Relaxed structures: Sn2Si2CGe3

In Sn2Si2CGe3, every Si atom was replaced by Zr or Pb. Each began in the structure of Sn2Si2CGe3, and the atoms and the lattice relaxed within its symmetry.

Sn2Si2CGe3 (R3m), unstable to distortion according to a learned potential, relaxed in LDA (CP2K):
{"group": "R3m", "cell": {"a": 3.875, "c": 38.629}, "sites": [["C", "3a", 0, 0, 0.1827], ["Ge", "3a", 0, 0, 0.4423], ["Ge", "3a", 0, 0, 0.6943], ["Ge", "3a", 0, 0, 0.9335], ["Si", "3a", 0, 0, 0.5036], ["Si", "3a", 0, 0, 0.7553], ["Sn", "3a", 0, 0, 0.2386], ["Sn", "3a", 0, 0, 0.9997]]}

Sn2Zr2CGe3 (R3m), unstable to distortion according to a learned potential, relaxed in PBEsol (VASP):
{"group": "R3m", "cell": {"a": 3.963, "c": 42.62}, "sites": [["C", "3a", 0, 0, 0.1851], ["Ge", "3a", 0, 0, 0.4489], ["Ge", "3a", 0, 0, 0.6896], ["Ge", "3a", 0, 0, 0.9319], ["Sn", "3a", 0, 0, 0.2364], ["Sn", "3a", 0, 0, 0.9938], ["Zr", "3a", 0, 0, 0.5109], ["Zr", "3a", 0, 0, 0.7534]]}

Sn2Zr2CGe3 (R3m), unstable to distortion according to a learned potential, relaxed in LDA (CP2K):
{"group": "R3m", "cell": {"a": 3.947, "c": 41.611}, "sites": [["C", "3a", 0, 0, 0.8143], ["Ge", "3a", 0, 0, 0.0682], ["Ge", "3a", 0, 0, 0.3116], ["Ge", "3a", 0, 0, 0.5519], ["Sn", "3a", 0, 0, 0.0059], ["Sn", "3a", 0, 0, 0.7623], ["Zr", "3a", 0, 0, 0.2471], ["Zr", "3a", 0, 0, 0.4888]]}

Sn2Pb2CGe3 (R3m), relaxed in PBEsol (VASP):
{"group": "R3m", "cell": {"a": 4.211, "c": 41.828}, "sites": [["C", "3a", 0, 0, 0.8094], ["Ge", "3a", 0, 0, 0.0671], ["Ge", "3a", 0, 0, 0.3146], ["Ge", "3a", 0, 0, 0.5568], ["Pb", "3a", 0, 0, 0.2496], ["Pb", "3a", 0, 0, 0.491], ["Sn", "3a", 0, 0, 0.0042], ["Sn", "3a", 0, 0, 0.7573]]}

Sn2Pb2CGe3 (R3m), relaxed in LDA (CP2K):
{"group": "R3m", "cell": {"a": 4.135, "c": 40.753}, "sites": [["C", "3a", 0, 0, 0.1902], ["Ge", "3a", 0, 0, 0.4425], ["Ge", "3a", 0, 0, 0.6861], ["Ge", "3a", 0, 0, 0.9329], ["Pb", "3a", 0, 0, 0.508], ["Pb", "3a", 0, 0, 0.7511], ["Sn", "3a", 0, 0, 0.2429], ["Sn", "3a", 0, 0, 0.9964]]}
